Relaxed structures from a DFT study of S on C's site in C (Fd-3m)

They can include metastable forms, forms that only their symmetry keeps from distorting, and reference structures, such as a clean host or a free molecule. Many lattices were held, and may come from another functional.

A supercell with the defect (63 C and 1 S atoms, charge +1, net moment 1 μB), relaxed in r2SCAN:
64
Lattice="0 0 7.1222 0 -7.1222 0 7.1222 0 0" pbc="T T T"
C 4.006 -6.681 0.448
S 0.358 -6.592 0.359
C 2.264 -4.871 0.446
C 0.447 -3.118 0.448
C 4.002 -3.113 0.446
C 2.239 -1.351 0.445
C 5.759 -1.376 0.446
C 5.758 -4.87 0.461
C 3.124 -5.788 1.337
C 1.337 -4.001 1.339
C 4.877 -3.989 1.341
C 3.121 -2.232 1.335
C 6.676 -2.236 1.337
C 4.889 -0.449 1.339
C 1.402 -0.514 1.403
C 6.585 -5.696 1.461
C 2.239 -6.678 2.24
C 4.002 -4.894 2.231
C 2.227 -3.116 2.228
C 5.782 -3.114 2.231
C 0.444 -1.351 2.24
C 4.005 -1.338 2.228
C 5.759 -6.679 2.266
C 0.445 -4.871 2.266
C 1.336 -5.788 3.125
C 4.881 -5.787 3.133
C 3.116 -4.006 3.117
C 6.675 -3.993 3.133
C 1.333 -2.232 3.122
C 4.895 -2.227 3.117
C 3.121 -0.445 3.122
C 6.676 -0.448 3.125
C 0.447 -6.681 4.008
C 4.002 -6.679 4.003
C 2.23 -4.894 4.004
C 5.786 -4.897 4.015
C 0.445 -3.113 4.003
C 4.007 -3.118 4.008
C 2.227 -1.338 4.006
C 5.782 -1.342 4.004
C 3.132 -5.787 4.882
C 6.682 -5.794 4.896
C 1.34 -3.989 4.879
C 4.899 -4.01 4.9
C 3.116 -2.227 4.896
C 6.675 -2.243 4.882
C 4.877 -0.451 4.879
C 1.337 -0.449 4.89
C 2.264 -6.679 5.761
C 5.758 -6.694 5.76
C 0.46 -4.87 5.76
C 4.014 -4.897 5.787
C 2.23 -3.114 5.783
C 5.786 -3.125 5.787
C 0.445 -1.376 5.761
C 4.002 -1.342 5.783
C 1.459 -5.696 6.586
C 6.585 -0.571 6.586
C 4.894 -5.794 6.683
C 3.132 -3.993 6.676
C 6.682 -4.006 6.683
C 1.336 -2.236 6.677
C 4.881 -2.243 6.676
C 3.124 -0.448 6.677

A supercell with the defect (215 C and 1 S atoms, charge +1, net moment 1 μB), relaxed in r2SCAN:
216
Lattice="0 0 10.6834 0 -10.6834 0 10.6834 0 0" pbc="T T T"
S 0.358 -10.151 0.357
C 4.015 -10.238 0.445
C 7.56 -10.241 0.448
C 5.788 -8.456 0.446
C 2.271 -8.425 0.445
C 0.448 -6.669 0.448
C 4.018 -6.666 0.445
C 7.557 -6.667 0.448
C 2.229 -4.896 0.445
C 5.786 -4.896 0.445
C 9.346 -4.898 0.446
C 0.445 -3.125 0.445
C 4.013 -3.122 0.445
C 7.556 -3.128 0.445
C 2.245 -1.354 0.445
C 9.316 -1.38 0.445
C 5.787 -1.339 0.445
C 9.316 -8.425 0.461
C 3.13 -9.347 1.336
C 6.673 -9.347 1.339
C 1.339 -7.555 1.338
C 4.9 -7.564 1.337
C 8.434 -7.543 1.344
C 3.12 -5.783 1.336
C 6.672 -5.782 1.337
C 10.237 -5.783 1.339
C 1.337 -4.01 1.337
C 4.898 -4.008 1.336
C 8.454 -4.01 1.337
C 3.129 -2.238 1.336
C 6.674 -2.23 1.336
C 10.237 -2.24 1.336
C 4.9 -0.447 1.337
C 8.445 -0.449 1.338
C 1.408 -0.518 1.408
C 10.143 -9.253 1.46
C 2.245 -10.238 2.244
C 5.787 -10.239 2.229
C 4.012 -8.455 2.229
C 7.556 -8.452 2.233
C 2.23 -6.672 2.23
C 5.786 -6.674 2.228
C 9.343 -6.666 2.233
C 0.446 -4.896 2.229
C 4.008 -4.896 2.227
C 7.565 -4.896 2.228
C 2.228 -3.122 2.228
C 5.786 -3.118 2.227
C 9.346 -3.122 2.229
C 0.445 -1.354 2.244
C 4.012 -1.338 2.228
C 7.563 -1.34 2.23
C 9.317 -10.238 2.268
C 0.445 -8.427 2.268
C 1.336 -9.347 3.129
C 4.899 -9.347 3.12
C 8.435 -9.344 3.139
C 3.118 -7.566 3.118
C 6.672 -7.564 3.121
C 10.234 -7.545 3.139
C 1.336 -5.783 3.12
C 4.896 -5.786 3.118
C 8.454 -5.782 3.121
C 3.118 -4.008 3.118
C 6.676 -4.006 3.118
C 10.238 -4.009 3.12
C 1.336 -2.238 3.129
C 4.898 -2.228 3.118
C 8.457 -2.228 3.118
C 3.129 -0.446 3.129
C 6.674 -0.446 3.12
C 10.237 -0.446 3.129
C 0.445 -10.238 4.014
C 4.013 -10.238 4.012
C 7.557 -10.238 4.018
C 2.229 -8.455 4.012
C 5.786 -8.456 4.01
C 9.343 -8.452 4.019
C 0.445 -6.666 4.018
C 4.008 -6.676 4.008
C 7.566 -6.675 4.01
C 2.228 -4.896 4.008
C 5.787 -4.896 4.008
C 9.346 -4.896 4.01
C 0.445 -3.122 4.012
C 4.007 -3.117 4.007
C 7.566 -3.117 4.008
C 2.228 -1.338 4.011
C 5.786 -1.337 4.008
C 9.346 -1.339 4.012
C 3.119 -9.347 4.899
C 6.673 -9.347 4.902
C 10.236 -9.346 4.902
C 1.336 -7.564 4.9
C 4.897 -7.566 4.898
C 8.454 -7.564 4.903
C 3.117 -5.786 4.897
C 6.676 -5.786 4.898
C 10.238 -5.782 4.902
C 1.336 -4.008 4.899
C 4.897 -4.007 4.897
C 8.456 -4.007 4.898
C 3.118 -2.227 4.898
C 6.676 -2.227 4.897
C 10.238 -2.229 4.899
C 1.337 -0.447 4.9
C 4.898 -0.446 4.899
C 8.454 -0.446 4.9
C 2.229 -10.239 5.786
C 5.786 -10.239 5.786
C 9.347 -10.239 5.788
C 0.446 -8.456 5.788
C 4.01 -8.456 5.786
C 7.566 -8.457 5.79
C 2.228 -6.674 5.786
C 5.788 -6.677 5.788
C 9.347 -6.676 5.79
C 0.446 -4.896 5.786
C 4.008 -4.896 5.786
C 7.567 -4.898 5.788
C 2.228 -3.118 5.786
C 5.787 -3.118 5.786
C 9.346 -3.12 5.786
C 0.446 -1.338 5.786
C 4.008 -1.337 5.786
C 7.565 -1.338 5.786
C 1.339 -9.347 6.674
C 4.902 -9.347 6.673
C 8.456 -9.349 6.677
C 3.121 -7.564 6.672
C 6.678 -7.567 6.679
C 10.239 -7.566 6.677
C 1.337 -5.782 6.672
C 4.898 -5.786 6.677
C 8.457 -5.788 6.679
C 3.117 -4.006 6.676
C 6.676 -4.008 6.677
C 10.238 -4.012 6.673
C 1.336 -2.229 6.674
C 4.896 -2.227 6.676
C 8.454 -2.231 6.672
C 3.12 -0.446 6.674
C 6.672 -0.447 6.672
C 10.237 -0.449 6.674
C 0.448 -10.241 7.56
C 4.018 -10.238 7.557
C 7.557 -10.241 7.557
C 2.233 -8.452 7.556
C 5.79 -8.457 7.566
C 9.349 -8.459 7.567
C 0.448 -6.667 7.557
C 4.01 -6.675 7.565
C 7.569 -6.679 7.569
C 2.229 -4.895 7.564
C 5.788 -4.898 7.567
C 9.347 -4.9 7.566
C 0.445 -3.128 7.557
C 4.008 -3.117 7.566
C 7.566 -3.12 7.565
C 2.23 -1.339 7.563
C 5.786 -1.338 7.564
C 9.343 -1.343 7.556
C 3.14 -9.344 8.435
C 1.344 -7.543 8.434
C 10.234 -2.249 8.435
C 8.433 -0.454 8.434
C 1.338 -0.448 8.446
C 10.244 -9.354 8.451
C 6.676 -9.349 8.456
C 4.903 -7.564 8.455
C 8.46 -7.57 8.46
C 3.121 -5.782 8.454
C 6.678 -5.788 8.457
C 10.239 -5.786 8.456
C 1.336 -4.01 8.454
C 4.897 -4.007 8.456
C 8.454 -4.013 8.455
C 3.118 -2.228 8.457
C 6.672 -2.231 8.454
C 4.9 -0.446 8.455
C 9.316 -10.255 9.317
C 2.269 -10.238 9.317
C 5.788 -10.239 9.346
C 4.019 -8.452 9.343
C 7.567 -8.459 9.349
C 0.462 -8.426 9.317
C 2.233 -6.666 9.343
C 5.79 -6.676 9.347
C 9.349 -6.677 9.349
C 0.446 -4.898 9.346
C 4.01 -4.895 9.346
C 7.566 -4.9 9.347
C 2.229 -3.122 9.345
C 5.786 -3.12 9.346
C 9.342 -3.129 9.343
C 0.445 -1.379 9.317
C 4.012 -1.339 9.345
C 7.556 -1.343 9.343
C 1.464 -9.252 10.146
C 10.142 -0.574 10.146
C 8.45 -9.354 10.244
C 4.902 -9.346 10.237
C 6.676 -7.566 10.24
C 10.244 -7.56 10.244
C 3.14 -7.544 10.234
C 1.339 -5.783 10.237
C 4.902 -5.782 10.238
C 8.456 -5.786 10.24
C 3.12 -4.009 10.238
C 6.672 -4.012 10.238
C 10.236 -4.012 10.237
C 8.434 -2.25 10.234
C 1.336 -2.24 10.237
C 4.899 -2.229 10.238
C 3.13 -0.446 10.237
C 6.673 -0.449 10.237

A supercell with the defect (63 C and 1 S atoms, charge +1, net moment 1 μB), relaxed in HSE06 with r2SCAN's correction to the forces for the k-mesh:
64
Lattice="0 0 7.0868 0 -7.0868 0 7.0868 0 0" pbc="T T T"
S 0.359 -6.559 0.356
C 3.989 -6.648 0.445
C 2.257 -4.846 0.445
C 0.447 -3.103 0.446
C 3.984 -3.098 0.444
C 5.732 -1.371 0.445
C 2.23 -1.344 0.441
C 5.733 -4.847 0.458
C 3.11 -5.757 1.332
C 1.332 -3.98 1.333
C 4.854 -3.968 1.335
C 3.105 -2.219 1.329
C 6.643 -2.224 1.332
C 4.865 -0.446 1.333
C 1.393 -0.507 1.393
C 6.552 -5.666 1.455
C 2.23 -6.643 2.228
C 3.986 -4.87 2.22
C 2.218 -3.101 2.217
C 5.756 -3.1 2.22
C 0.442 -1.344 2.228
C 3.986 -1.332 2.217
C 5.733 -6.647 2.254
C 0.446 -4.847 2.254
C 1.33 -5.757 3.111
C 4.858 -5.757 3.119
C 3.101 -3.985 3.103
C 6.643 -3.972 3.119
C 1.327 -2.219 3.107
C 4.871 -2.215 3.103
C 3.105 -0.442 3.107
C 6.643 -0.445 3.111
C 0.447 -6.648 3.987
C 3.984 -6.646 3.982
C 2.221 -4.87 3.984
C 5.76 -4.874 3.995
C 0.445 -3.098 3.982
C 3.989 -3.104 3.988
C 2.218 -1.332 3.985
C 5.755 -1.336 3.984
C 3.117 -5.757 4.859
C 6.65 -5.764 4.874
C 1.334 -3.968 4.855
C 4.875 -3.989 4.877
C 3.101 -2.215 4.872
C 6.642 -2.231 4.859
C 1.331 -0.445 4.868
C 4.854 -0.448 4.856
C 5.733 -6.661 5.731
C 2.256 -6.646 5.732
C 0.461 -4.847 5.731
C 0.445 -1.37 5.732
C 3.996 -4.874 5.758
C 2.222 -3.099 5.754
C 5.76 -3.11 5.758
C 3.985 -1.336 5.754
C 1.456 -5.664 6.555
C 3.118 -3.971 6.644
C 1.33 -2.224 6.645
C 4.857 -2.232 6.644
C 6.55 -0.57 6.555
C 3.109 -0.445 6.645
C 4.871 -5.764 6.651
C 6.65 -3.986 6.651

A supercell with the defect (63 C and 1 S atoms, charge +1, net moment 1 μB), relaxed in PBEsol with r2SCAN's correction to the forces for the k-mesh:
64
Lattice="0 0 7.1099 0 -7.1099 0 7.1099 0 0" pbc="T T T"
C 4.001 -6.669 0.446
S 0.365 -6.586 0.363
C 2.262 -4.863 0.446
C 0.448 -3.113 0.446
C 3.997 -3.108 0.445
C 2.239 -1.35 0.444
C 5.752 -1.373 0.446
C 5.751 -4.863 0.457
C 3.119 -5.777 1.336
C 1.336 -3.992 1.337
C 4.869 -3.981 1.34
C 3.117 -2.228 1.334
C 6.666 -2.23 1.336
C 4.881 -0.447 1.337
C 1.408 -0.519 1.411
C 6.571 -5.682 1.46
C 2.239 -6.667 2.238
C 3.998 -4.886 2.226
C 2.226 -3.112 2.224
C 5.774 -3.109 2.226
C 0.446 -1.35 2.238
C 4 -1.337 2.224
C 5.752 -6.669 2.26
C 0.448 -4.863 2.26
C 1.334 -5.777 3.121
C 4.873 -5.775 3.129
C 3.111 -3.998 3.113
C 6.664 -3.984 3.129
C 1.332 -2.228 3.118
C 4.887 -2.222 3.113
C 3.117 -0.443 3.118
C 6.665 -0.446 3.121
C 0.448 -6.669 4
C 3.997 -6.668 3.996
C 2.228 -4.886 3.996
C 5.778 -4.889 4.007
C 0.447 -3.109 3.996
C 4.002 -3.113 4
C 2.226 -1.337 3.998
C 5.774 -1.339 3.996
C 3.127 -5.775 4.875
C 6.671 -5.782 4.888
C 1.338 -3.98 4.871
C 4.89 -4.002 4.892
C 3.111 -2.222 4.889
C 6.664 -2.238 4.875
C 1.336 -0.447 4.883
C 4.869 -0.449 4.871
C 2.262 -6.669 5.75
C 5.751 -6.68 5.749
C 0.459 -4.862 5.749
C 0.448 -1.373 5.75
C 4.008 -4.889 5.776
C 2.228 -3.109 5.773
C 5.778 -3.12 5.776
C 3.998 -1.339 5.773
C 1.456 -5.683 6.572
C 6.572 -0.567 6.572
C 4.886 -5.782 6.672
C 3.127 -3.985 6.665
C 6.671 -3.998 6.672
C 1.334 -2.23 6.667
C 4.873 -2.238 6.665
C 3.119 -0.445 6.667
